Relaxed structures: HfTiZn2

In HfTiZn2, one Ti atom in 8 was replaced by Sc, Nb or W. All runs used one cell of 32 atoms, in which the atoms and the lattice relaxed.

HfTiZn2 (P4/mmm), relaxed in r2SCAN:
{"group": "P4/mmm", "cell": {"a": 3.198, "c": 6.416}, "sites": [["Hf", "1a", 0, 0, 0], ["Ti", "1b", 0, 0, 0.5], ["Zn", "2h", 0.5, 0.5, 0.2685]]}

Sc substituting for Ti in HfTiZn2 (P4/mmm), 1 in 8, relaxed in r2SCAN:
{"group": "I4/mmm", "cell": {"a": 9.082, "c": 12.871}, "sites": [["Hf", "4d", 0, 0.5, 0.25], ["Hf", "4e", 0, 0, 0.2523], ["Hf", "8f", 0.25, 0.25, 0.25], ["Sc", "2a", 0, 0, 0], ["Ti", "2b", 0, 0, 0.5], ["Ti", "4c", 0, 0.5, 0], ["Ti", "8h", 0.2484, 0.2484, 0.5], ["Zn", "16n", 0, 0.251, 0.384], ["Zn", "16n", 0, 0.253, 0.1171]]}

Sc substituting for Ti in HfTiZn2 (P4/mmm), 1 in 8, relaxed in PBEsol:
{"group": "I4/mmm", "cell": {"a": 9.01, "c": 12.8}, "sites": [["Hf", "4d", 0, 0.5, 0.25], ["Hf", "4e", 0, 0, 0.252], ["Hf", "8f", 0.25, 0.25, 0.25], ["Sc", "2a", 0, 0, 0], ["Ti", "2b", 0, 0, 0.5], ["Ti", "4c", 0, 0.5, 0], ["Ti", "8h", 0.2487, 0.2487, 0.5], ["Zn", "16n", 0, 0.2509, 0.3843], ["Zn", "16n", 0, 0.253, 0.1169]]}

Sc substituting for Ti in HfTiZn2 (P4/mmm), 1 in 8, relaxed in HSE06:
{"group": "I4/mmm", "cell": {"a": 9.136, "c": 12.93}, "sites": [["Hf", "4d", 0, 0.5, 0.25], ["Hf", "4e", 0, 0, 0.2524], ["Hf", "8f", 0.25, 0.25, 0.25], ["Sc", "2a", 0, 0, 0], ["Ti", "2b", 0, 0, 0.5], ["Ti", "4c", 0, 0.5, 0], ["Ti", "8h", 0.2478, 0.2478, 0.5], ["Zn", "16n", 0, 0.2508, 0.3836], ["Zn", "16n", 0, 0.2527, 0.1171]]}

Nb substituting for Ti in HfTiZn2 (P4/mmm), 1 in 8, relaxed in r2SCAN:
{"group": "I4/mmm", "cell": {"a": 9.091, "c": 12.755}, "sites": [["Hf", "4d", 0, 0.5, 0.25], ["Hf", "4e", 0, 0, 0.2474], ["Hf", "8f", 0.25, 0.25, 0.25], ["Nb", "2a", 0, 0, 0], ["Ti", "2b", 0, 0, 0.5], ["Ti", "4c", 0, 0.5, 0], ["Ti", "8h", 0.2476, 0.2476, 0], ["Zn", "16n", 0, 0.2495, 0.3847], ["Zn", "16n", 0, 0.2546, 0.1175]]}

Nb substituting for Ti in HfTiZn2 (P4/mmm), 1 in 8, relaxed in PBEsol:
{"group": "I4/mmm", "cell": {"a": 9.053, "c": 12.592}, "sites": [["Hf", "4d", 0, 0.5, 0.25], ["Hf", "4e", 0, 0, 0.2476], ["Hf", "8f", 0.25, 0.25, 0.25], ["Nb", "2a", 0, 0, 0], ["Ti", "2b", 0, 0, 0.5], ["Ti", "4c", 0, 0.5, 0], ["Ti", "8h", 0.2479, 0.2479, 0], ["Zn", "16n", 0, 0.2494, 0.385], ["Zn", "16n", 0, 0.2544, 0.1171]]}

W substituting for Ti in HfTiZn2 (P4/mmm), 1 in 8, relaxed in r2SCAN:
{"group": "I4/mmm", "cell": {"a": 9.046, "c": 12.793}, "sites": [["Hf", "4d", 0, 0.5, 0.25], ["Hf", "4e", 0, 0, 0.2435], ["Hf", "8f", 0.25, 0.25, 0.25], ["Ti", "2b", 0, 0, 0.5], ["Ti", "4c", 0, 0.5, 0], ["Ti", "8h", 0.2443, 0.2443, 0], ["W", "2a", 0, 0, 0], ["Zn", "16n", 0, 0.2476, 0.3855], ["Zn", "16n", 0, 0.2536, 0.1168]]}

W substituting for Ti in HfTiZn2 (P4/mmm), 1 in 8, relaxed in PBEsol:
{"group": "I4/mmm", "cell": {"a": 9.027, "c": 12.581}, "sites": [["Hf", "4d", 0, 0.5, 0.25], ["Hf", "4e", 0, 0, 0.2437], ["Hf", "8f", 0.25, 0.25, 0.25], ["Ti", "2b", 0, 0, 0.5], ["Ti", "4c", 0, 0.5, 0], ["Ti", "8h", 0.2455, 0.2455, 0], ["W", "2a", 0, 0, 0], ["Zn", "16n", 0, 0.2476, 0.3855], ["Zn", "16n", 0, 0.2533, 0.1162]]}
